Crystal record: Mg2La2Sb2P (I4/mmm)

Mg2La2Sb2P was modelled from Mg2La2Sb2N (I4/mmm) by replacing N by P.

r2SCAN: meta-GGA DFT (our DFT code), gave the structure
PBEsol: plane-wave DFT (our DFT code), relaxed for itself
MACE-MPA-0: machine-learned potential, relaxed for itself
LDA: plane-wave DFT (VASP), relaxed for itself

Computing times, on virtual CPUs of a shared AMD EPYC server
Method | k-points | One run
r2SCAN (our DFT code) | 9×9×9 | 82 s on 1 CPU
PBEsol (our DFT code) | 9×9×9 | 47 s on 1 CPU
LDA (VASP) | 9×9×9 | not given
r2SCAN-L (VASP) | 9×9×9 | not given
r2SCAN+D3(BJ)-ATM (our DFT code) | 9×9×9 | 72 s on 1 CPU
HSE06 (our DFT code) | 7×7×7 | 1.7 min on 8 CPUs
MACE-MPA-0 | n/a | 1 s on 1 CPU
One run is the wall time to compute the 7-atom cell from scratch, at fixed geometry with those k-points, plus any analysis of its bands, orbitals and charges, which differs between methods.

A machine-learned potential finds that this structure, once disturbed, distorts and gains at least 53 meV per atom. The formation energy's elemental references include orthorhombic P. The density of states is a broadened average over interpolated bands, and can be 20% or more from the value at the Fermi level itself.

Tetragonal, I4/mmm (No. 139), with a = 4.788 Å, c = 17.090 Å
P 2a (0, 0, 0)
Mg 4c (0, 1/2, 0)
Sb 4e (0, 0, 0.3631)
La 4e (0, 0, 0.1678)

At 0 K, PBEsol finds it unstable, with imaginary vibration at the zone centre (down to 48i cm⁻¹).

Formation energy (eV/atom): r2SCAN gives −1.056, PBEsol gives −0.887, MACE-MPA-0 gives −0.878, LDA gives −0.892
Volume per atom (Å³): r2SCAN gives 27.99, PBEsol gives 27.08, MACE-MPA-0 gives 27.95, LDA gives 26.49
Bulk modulus (GPa): r2SCAN gives 56, PBEsol gives 57, MACE-MPA-0 gives 53
Density of states at E_F (states/eV per atom): r2SCAN gives 0.35, PBEsol gives 0.36, LDA gives 0.35
Shear modulus (GPa): r2SCAN gives 37, PBEsol gives 36, MACE-MPA-0 gives 33
Debye temperature from elasticity (K): r2SCAN gives 291, PBEsol gives 286, MACE-MPA-0 gives 275
Highest phonon at Γ (cm⁻¹): PBEsol gives 532, MACE-MPA-0 gives 519

It has no band gap in r2SCAN, and the states at the Fermi level are mainly La d. It has none in HSE06 either.